Relaxed structures: Cs3RhO4

In Cs3RhO4, every Cs atom was replaced by Li, Na, K or Rb. Each began in the structure of Cs3RhO4, and the atoms and the lattice relaxed within its symmetry.

Cs3RhO4 (I4/mmm), spin-polarized, relaxed in r2SCAN (VASP):
{"group": "I4/mmm", "cell": {"a": 6.831, "c": 7.77}, "sites": [["Cs", "2a", 0, 0, 0], ["Cs", "4d", 0, 0.5, 0.25], ["O", "8h", 0.1922, 0.1922, 0.5], ["Rh", "2b", 0, 0, 0.5]]}

Cs3RhO4 (I4/mmm), spin-polarized, relaxed in PBEsol (Quantum ESPRESSO):
{"group": "I4/mmm", "cell": {"a": 6.739, "c": 7.622}, "sites": [["Cs", "2a", 0, 0, 0], ["Cs", "4d", 0, 0.5, 0.25], ["O", "8h", 0.195, 0.195, 0.5], ["Rh", "2b", 0, 0, 0.5]]}

Li3RhO4 (I4/mmm), spin-polarized, unstable to distortion according to a learned potential, relaxed in PBEsol (Quantum ESPRESSO):
{"group": "I4/mmm", "cell": {"a": 5.336, "c": 5.706}, "sites": [["Li", "2a", 0, 0, 0], ["Li", "4d", 0, 0.5, 0.25], ["O", "8h", 0.2447, 0.2447, 0.5], ["Rh", "2b", 0, 0, 0.5]]}

Na3RhO4 (I4/mmm), spin-polarized, relaxed in PBEsol (Quantum ESPRESSO):
{"group": "I4/mmm", "cell": {"a": 5.804, "c": 6.29}, "sites": [["Na", "2a", 0, 0, 0], ["Na", "4d", 0, 0.5, 0.25], ["O", "8h", 0.2254, 0.2254, 0.5], ["Rh", "2b", 0, 0, 0.5]]}

K3RhO4 (I4/mmm), spin-polarized, relaxed in PBEsol (Quantum ESPRESSO):
{"group": "I4/mmm", "cell": {"a": 6.27, "c": 6.944}, "sites": [["K", "2a", 0, 0, 0], ["K", "4d", 0, 0.5, 0.25], ["O", "8h", 0.209, 0.209, 0.5], ["Rh", "2b", 0, 0, 0.5]]}

Rb3RhO4 (I4/mmm), spin-polarized, relaxed in PBEsol (Quantum ESPRESSO):
{"group": "I4/mmm", "cell": {"a": 6.501, "c": 7.272}, "sites": [["O", "8h", 0.2019, 0.2019, 0.5], ["Rb", "2a", 0, 0, 0], ["Rb", "4d", 0, 0.5, 0.25], ["Rh", "2b", 0, 0, 0.5]]}

Rb3RhO4 (I4/mmm), held on the lattice of Cs3RhO4, spin-polarized, relaxed in r2SCAN (VASP):
{"group": "I4/mmm", "cell": {"a": 6.831, "c": 7.769}, "sites": [["O", "8h", 0.1933, 0.1933, 0.5], ["Rb", "2a", 0, 0, 0], ["Rb", "4d", 0, 0.5, 0.25], ["Rh", "2b", 0, 0, 0.5]]}

Rb3RhO4 (I4/mmm), held on the lattice of Cs3RhO4, spin-polarized, relaxed in PBEsol (Quantum ESPRESSO):
{"group": "I4/mmm", "cell": {"a": 6.739, "c": 7.622}, "sites": [["O", "8h", 0.1959, 0.1959, 0.5], ["Rb", "2a", 0, 0, 0], ["Rb", "4d", 0, 0.5, 0.25], ["Rh", "2b", 0, 0, 0.5]]}
